Relaxed structures: In3Ga5As8

In In3Ga5As8, a fraction x of the Ga atoms was replaced by Al. Every composition used one cell of 16 atoms with 5 of these sites, and the atoms and the lattice relaxed.

In3AlGa4As8 (Pm), relaxed in LDA (GPAW):
{"group": "Pm", "cell": {"a": 9.995, "b": 4.082, "c": 10.001, "beta": 109.39}, "sites": [["Al", "1b", 0.1289, 0.5, 0.8832], ["As", "1a", 0.0045, 0, 0.2445], ["As", "1a", 0.2435, 0, 0.004], ["As", "1a", 0.4873, 0, 0.7362], ["As", "1a", 0.7365, 0, 0.4877], ["As", "1b", 0.1337, 0.5, 0.6396], ["As", "1b", 0.3706, 0.5, 0.3704], ["As", "1b", 0.6388, 0.5, 0.1332], ["As", "1b", 0.8853, 0.5, 0.885], ["Ga", "1a", 0.2502, 0, 0.2501], ["Ga", "1b", 0.3706, 0.5, 0.6173], ["Ga", "1b", 0.6179, 0.5, 0.3706], ["Ga", "1b", 0.8829, 0.5, 0.1286], ["In", "1a", 0.5008, 0, 0.999], ["In", "1a", 0.7492, 0, 0.7495], ["In", "1a", 0.9994, 0, 0.5012]]}

In3Al5As8 (Amm2), relaxed in LDA (GPAW):
{"group": "Amm2", "cell": {"a": 4.086, "b": 16.327, "c": 11.529}, "sites": [["Al", "2a", 0, 0, 0.7493], ["Al", "4e", 0.5, 0.1231, 0.9946], ["Al", "4e", 0.5, 0.1236, 0.5053], ["As", "2b", 0.5, 0, 0.1147], ["As", "2b", 0.5, 0, 0.6289], ["As", "4d", 0, 0.1194, 0.8765], ["As", "4d", 0, 0.1246, 0.3886], ["As", "4e", 0.5, 0.2475, 0.1131], ["In", "2a", 0, 0, 0.2508], ["In", "4d", 0, 0.2494, 0.25]]}
